Crystal record: Ti4VC2N3 (R3m)

This crystal was modelled from Ti4NbC2N3 (R3m; itself made from TiN by substitution) by replacing Nb by V.

How was it computed?
VASP relaxed the cell in r2SCAN, with PBE PAW potentials (C, N, Ti_sv, V_sv), a 520 eV cutoff, Gaussian smearing of 0.1 eV. A copy was also relaxed with PBEsol (VASP) and the machine-learned potential PET-MAD-S 1.6.

Computing times, on virtual CPUs of a shared Intel Xeon server
Method | k-points | One run
r2SCAN (VASP) | 11×11×11 | 3.1 min on 8 CPUs
PBEsol (VASP) | 11×11×11 | 4.8 min on 2 CPUs
TPSS (VASP) | 11×11×11 | 6.8 min on 4 CPUs
PET-MAD-S 1.6 | n/a | under 1 s on 1 CPU
One run is the wall time to compute the 10-atom cell from scratch, at fixed geometry with those k-points, plus any analysis of its bands, orbitals and charges, which differs between methods.

The formation energy's elemental references include diamond-cubic C. The density of states is a broadened average over interpolated bands, and can be 20% or more from the value at the Fermi level itself.

What does the calculation predict?
Formation energy (eV/atom): r2SCAN gives −1.490, PBEsol gives −1.434, PET-MAD-S 1.6 gives −1.501
Volume per atom (Å³): r2SCAN gives 9.56, PBEsol gives 9.33, PET-MAD-S 1.6 gives 9.60
Bulk modulus (GPa): PET-MAD-S 1.6 gives 255
Density of states at E_F (states/eV per atom): r2SCAN gives 0.40, PBEsol gives 0.39

It has no band gap in r2SCAN, and the states at the Fermi level are mainly Ti d and V d.

What is known of its stability?
At 0 K, PET-MAD-S 1.6 finds no imaginary vibration in a supercell of 40 atoms.

Where are the atoms?
data_Ti4VC2N3
_symmetry_space_group_name_H-M 'R3m'
_symmetry_Int_Tables_number 160
_cell_length_a 3.002
_cell_length_b 3.002
_cell_length_c 36.751
_cell_angle_alpha 90
_cell_angle_beta 90
_cell_angle_gamma 120
loop_
_atom_site_label
_atom_site_fract_x
_atom_site_fract_y
_atom_site_fract_z
C1 0 0 0.0998
C2 0 0 0.5026
N1 0 0 0.6989
N2 0 0 0.9001
N3 0 0 0.2991
Ti1 0 0 0.9989
Ti2 0 0 0.4004
Ti3 0 0 0.8015
Ti4 0 0 0.5991
V1 0 0 0.1996